Relaxed structures: TiNi

In TiNi at 9 GPa, every Ni atom was replaced by Co, Pd or Au. Each began in the structure of TiNi, and the atoms and the lattice relaxed at 9 GPa within its symmetry.

TiNi (Pmma), at 9 GPa, relaxed in SCAN (VASP):
{"group": "Pmma", "cell": {"a": 4.074, "b": 2.738, "c": 4.501}, "sites": [["Ni", "2e", 0.25, 0, 0.1811], ["Ti", "2f", 0.25, 0.5, 0.7199]]}

TiCo (P4/mmm), at 9 GPa, spin-polarized, relaxed in PBEsol (Quantum ESPRESSO):
{"group": "P4/mmm", "cell": {"a": 2.893, "c": 2.891}, "sites": [["Co", "1c", 0.5, 0.5, 0], ["Ti", "1b", 0, 0, 0.5]]}

TiPd (Pmma), at 9 GPa, relaxed in PBEsol (Quantum ESPRESSO):
{"group": "Pmma", "cell": {"a": 4.463, "b": 2.714, "c": 4.755}, "sites": [["Pd", "2e", 0.25, 0, 0.1864], ["Ti", "2f", 0.25, 0.5, 0.6981]]}

TiAu (Pmma), at 9 GPa, spin-polarized, relaxed in PBEsol (Quantum ESPRESSO):
{"group": "Pmma", "cell": {"a": 4.545, "b": 2.783, "c": 4.869}, "sites": [["Au", "2e", 0.25, 0, 0.1776], ["Ti", "2f", 0.25, 0.5, 0.6813]]}

TiAu (Pmma), at 9 GPa, spin-polarized, relaxed in SCAN (VASP) (doubtful):
{"group": "Pmma", "cell": {"a": 4.498, "b": 2.876, "c": 4.813}, "sites": [["Au", "2e", 0.25, 0, 0.1769], ["Ti", "2f", 0.25, 0.5, 0.6821]]}
